Relaxed structures: Mg2SeS

In Mg2SeS, every Mg atom was replaced by Zn or Cd. Each began in the structure of Mg2SeS, and the atoms and the lattice relaxed within its symmetry.

Mg2SeS (Pmc21), relaxed in HSE06 (VASP):
{"group": "Pmc2_1", "cell": {"a": 4.123, "b": 7.139, "c": 6.618}, "sites": [["Mg", "2a", 0, 0.343, 0.9912], ["Mg", "2b", 0.5, 0.1757, 0.5106], ["S", "2a", 0, 0.3353, 0.6202], ["Se", "2b", 0.5, 0.1693, 0.1212]]}

Mg2SeS (Pmc21), relaxed in PBEsol (VASP):
{"group": "Pmc2_1", "cell": {"a": 4.123, "b": 7.137, "c": 6.595}, "sites": [["Mg", "2a", 0, 0.3432, 0.9913], ["Mg", "2b", 0.5, 0.1758, 0.5115], ["S", "2a", 0, 0.3352, 0.6196], ["Se", "2b", 0.5, 0.1693, 0.1209]]}

Mg2SeS (Pmc21), relaxed in r2SCAN (VASP):
{"group": "Pmc2_1", "cell": {"a": 4.119, "b": 7.131, "c": 6.622}, "sites": [["Mg", "2a", 0, 0.3429, 0.9911], ["Mg", "2b", 0.5, 0.1756, 0.5103], ["S", "2a", 0, 0.3353, 0.6203], ["Se", "2b", 0.5, 0.1693, 0.1215]]}

Mg2SeS (Pmc21), relaxed in AM05 (ABINIT):
{"group": "Pmc2_1", "cell": {"a": 4.14, "b": 7.164, "c": 6.622}, "sites": [["Mg", "2a", 0, 0.3431, 0.991], ["Mg", "2b", 0.5, 0.1755, 0.5116], ["S", "2a", 0, 0.3351, 0.6196], ["Se", "2b", 0.5, 0.1695, 0.121]]}

Mg2SeS (Pmc21), relaxed in rSCAN (VASP):
{"group": "Pmc2_1", "cell": {"a": 4.115, "b": 7.124, "c": 6.617}, "sites": [["Mg", "2a", 0, 0.3431, 0.9909], ["Mg", "2b", 0.5, 0.1756, 0.5104], ["S", "2a", 0, 0.3353, 0.6204], ["Se", "2b", 0.5, 0.1694, 0.1215]]}

Zn2SeS (Pmc21), relaxed in HSE06 (VASP):
{"group": "Pmc2_1", "cell": {"a": 3.928, "b": 6.804, "c": 6.437}, "sites": [["S", "2a", 0, 0.3358, 0.623], ["Se", "2b", 0.5, 0.1685, 0.124], ["Zn", "2a", 0, 0.3425, 0.9892], ["Zn", "2b", 0.5, 0.1762, 0.507]]}

Cd2SeS (Pmc21), relaxed in HSE06 (VASP):
{"group": "Pmc2_1", "cell": {"a": 4.258, "b": 7.38, "c": 6.935}, "sites": [["Cd", "2a", 0, 0.3414, 0.9906], ["Cd", "2b", 0.5, 0.1747, 0.5074], ["S", "2a", 0, 0.3353, 0.6219], ["Se", "2b", 0.5, 0.1683, 0.1234]]}

Cd2SeS (Pmc21), relaxed in AM05 (ABINIT):
{"group": "Pmc2_1", "cell": {"a": 4.225, "b": 7.326, "c": 6.891}, "sites": [["Cd", "2a", 0, 0.3413, 0.9903], ["Cd", "2b", 0.5, 0.1756, 0.5073], ["S", "2a", 0, 0.3358, 0.6221], ["Se", "2b", 0.5, 0.1678, 0.1235]]}

Cd2SeS (Pmc21), relaxed in rSCAN (VASP):
{"group": "Pmc2_1", "cell": {"a": 4.25, "b": 7.36, "c": 6.926}, "sites": [["Cd", "2a", 0, 0.3419, 0.9901], ["Cd", "2b", 0.5, 0.1746, 0.5075], ["S", "2a", 0, 0.3349, 0.6219], ["Se", "2b", 0.5, 0.1688, 0.1236]]}
